Orthorhombic Mg3Sc6Hf2Ti from first principles

This crystal was derived from MgSc2Zr (P4/mmm) by replacing Zr by Hf, then replacing 33.3% of the Hf by Ti in an ordered pattern.

How was it computed?
Our DFT code relaxed the cell in r2SCAN, with our DFT code's soft PAW datasets, plane waves to 500 eV, Gaussian smearing of 0.1 eV. A copy was also relaxed with the hybrid HSE06 (our DFT code), PBEsol (our DFT code) and the hybrid HISS+SOC (our DFT code).

Computing times, on virtual CPUs of a shared AMD EPYC server
Method | k-points | One run
r2SCAN (our DFT code) | 7×7×4 | 2.2 min on 1 CPU
r2SCAN (VASP) | 7×7×4 | not given
PBEsol (our DFT code) | 7×7×4 | 76 s on 1 CPU
r2SCAN+D3(BJ) (our DFT code) | 7×7×4 | 1.7 min on 1 CPU
HSE06 (our DFT code) | 7×7×4 | 85 s on 12 CPUs
HISS+SOC (our DFT code) | 7×7×4 | 11 min on 16 CPUs
One run is the wall time to compute the 12-atom cell from scratch, at fixed geometry with those k-points, plus any analysis of its bands, orbitals and charges, which differs between methods.

HSE06 tends to make a metal's bands too wide and its moments too large, so a GGA is often nearer to measurement. HISS+SOC tends to make a metal's bands too wide and its moments too large, so a GGA is often nearer to measurement. HISS is a doubly range-separated hybrid on PBE, with exact exchange only at middle range. The density of states is a broadened average over interpolated bands, and can be 20% or more from the value at the Fermi level itself.

What does the calculation predict?
Property | Method and value
Formation energy (eV/atom) | r2SCAN gives −0.018, HSE06 gives −0.017, PBEsol gives −0.017
Volume per atom (Å³) | r2SCAN gives 22.97, HSE06 gives 23.15, PBEsol gives 22.16, HISS+SOC gives 23.24
Bulk modulus (GPa) | PBEsol gives 62
Density of states within 0.4 eV of E_F (states/eV per atom) | r2SCAN gives 0.99, HSE06 gives 0.71, PBEsol gives 1.11, HISS+SOC gives 0.66
Shear modulus (GPa) | PBEsol gives 34
Debye temperature from elasticity (K) | PBEsol gives 319

It has no band gap in r2SCAN. It has none in HSE06 or HISS+SOC either.

What is known of its stability?
At 0 K, r2SCAN finds no imaginary vibration at the zone centre. Its r2SCAN energy of mixing from MgSc2Hf and MgSc2Ti in the P4/mmm structure is +5 meV/atom.

Where are the atoms?
Orthorhombic, Cmmm (No. 65), with a = 4.558 Å, b = 13.691 Å, c = 8.835 Å
Mg 2a (0, 0, 0), 4i (0, 0.3337, 0)
Sc 8n (0, 0.1654, 0.259), 4l (0, 1/2, 0.262)
Ti 2d (0, 0, 1/2)
Hf 4j (0, 0.3342, 1/2)